Crystal record: K2TeO4 (I4/mmm)

K2TeO4 was derived from Rb2TeO4 (I4/mmm) by replacing Rb by K.

Method
We optimised the atoms and lattice with plane-wave HSE06 in VASP, keeping the symmetry. We then ran LAK (VASP) on the result. For comparison we relaxed it with r2SCAN (VASP) and the machine-learned potential MACE-MPA-0.

Computing times, on virtual CPUs of a shared Intel Xeon server
Method | k-points | One run
HSE06 (VASP) | 4×4×4 | 5.4 min on 8 CPUs
r2SCAN (VASP) | 6×6×6 | 1.7 min on 1 CPU
LAK (VASP) | 6×6×6 | 2.6 min on 1 CPU
mBEEF (VASP) | 6×6×6 | 96 s on 1 CPU
PBEsol0 (VASP) | 3×3×3 | 3 min on 1 CPU
MACE-MPA-0 | n/a | under 1 s on 1 CPU
One run is the wall time to compute the 7-atom cell from scratch, at fixed geometry with those k-points, plus any analysis of its bands, orbitals and charges, which differs between methods. Semilocal runs correct the energies, forces and stresses of HSE06 (VASP) for a coarse k-mesh, and a single run's time leaves them out.

Spin-orbit coupling is left out of the properties listed below, though the crystal holds Te. The HSE06 k-mesh is coarse, which can put its gap about 0.05 eV off.

Structure
Tetragonal, I4/mmm (No. 139), with a = 3.940 Å, c = 13.439 Å
O 4c (0, 1/2, 0), 4e (0, 0, 0.1374)
K 4e (0, 0, 0.3420)
Te 2a (0, 0, 0)

Te has 6 O at 1.85 to 1.97 Å.

Properties
Band gap (eV): HSE06 gives 3.05, r2SCAN gives 1.88, LAK gives 2.17
Formation energy (eV/atom): HSE06 gives −1.425, r2SCAN gives −1.595, MACE-MPA-0 gives −1.524
Volume per atom (Å³): HSE06 gives 14.91, r2SCAN gives 14.85, MACE-MPA-0 gives 16.12
Bulk modulus (GPa): MACE-MPA-0 gives 44
Harmonic-mean electron mass (m_e): r2SCAN gives 0.650, LAK gives 0.584
Harmonic-mean hole mass (m_e): r2SCAN gives 2.21, LAK gives 2.20
Shear modulus (GPa): MACE-MPA-0 gives 35

In HSE06 the gap is indirect; the valence edge is mainly O p; the conduction edge is mainly O p and Te s. In VASP, PBEsol gives a band gap of 1.20 eV (while in Quantum ESPRESSO it gives 1.08 eV). PBEsol in the program Quantum ESPRESSO disagrees on the bulk modulus, giving 70 GPa.

Stability
At 0 K, PBEsol in the program Quantum ESPRESSO finds no imaginary vibration at the zone centre, though MACE-MPA-0 finds it unstable, with imaginary vibration in a supercell of 28 atoms (down to 105i cm⁻¹).